Relaxed structures: Si2N2O

In Si2N2O, one N atom in 12 was replaced by C or S. All runs used one cell of 30 atoms, in which the atoms and the lattice relaxed.

C substituting for N in Si2N2O (Cmc21), 1 in 12, spin-polarized, relaxed in PBEsol (Quantum ESPRESSO):
30
Lattice="-4.8951 -2.7883 -4.4668 -4.9141 -2.7618 4.4712 -4.9038 5.5486 0.0267" pbc="T T T"
Si -6.17 -1.936 -2.9
Si -8.665 1.945 -2.854
C -7.929 -2.094 -2.515
N -10.342 2.087 -2.471
N -7.908 3.47 -2.511
N -5.439 -0.666 -1.977
N -10.395 -0.678 -1.931
N -7.915 0.71 -1.908
Si -3.769 -0.845 -1.593
Si -11.148 0.843 -1.568
Si -6.222 0.829 -1.559
Si -8.713 -0.792 -1.527
O -3.572 -1.255 -0.028
O -13.342 -1.169 0.039
O -8.451 -1.14 0.048
O -10.893 1.16 0.017
O -5.977 1.153 0.025
Si -3.833 -0.884 1.541
Si -8.688 -0.822 1.633
Si -11.136 0.84 1.6
Si -6.237 0.834 1.609
N -5.516 -0.713 1.928
N -10.375 -0.671 1.998
N -7.921 0.693 2.002
N -10.374 2.088 2.532
N -7.939 3.462 2.533
N -7.927 -2.082 2.554
Si -6.237 -1.948 2.886
Si -8.692 1.942 2.924
O -5.931 -1.598 4.452

S substituting for N in Si2N2O (Cmc21), 1 in 12, spin-polarized, relaxed in PBEsol (Quantum ESPRESSO):
30
Lattice="-4.8121 -2.8388 -4.5491 -4.9735 -2.634 4.5997 -4.9099 5.5035 0.2165" pbc="T T T"
Si -5.98 -1.899 -3.056
Si -8.623 1.863 -2.724
N -7.869 3.405 -2.389
N -10.309 2.061 -2.321
N -5.413 -0.678 -1.973
N -10.354 -0.689 -1.764
N -7.904 0.645 -1.755
Si -3.731 -0.937 -1.583
Si -11.089 0.831 -1.367
Si -6.229 0.785 -1.407
Si -8.665 -0.895 -1.256
O -3.698 -1.54 -0.051
O -10.471 -4.33 -0.012
O -10.901 1.15 0.234
O -6.069 1.136 0.191
O -13.341 -1.1 0.288
O -8.548 -0.928 0.38
S -3.248 1.06 1.125
Si -3.912 -0.958 1.464
Si -11.15 0.9 1.837
Si -6.267 0.907 1.809
Si -8.72 -0.733 1.965
N -5.518 -0.651 2.019
N -10.4 -0.583 2.333
N -7.91 0.751 2.354
N -7.906 -2.043 2.788
N -10.37 2.137 2.777
N -7.962 3.542 2.788
Si -6.195 -1.874 3.023
Si -8.698 2.011 3.234
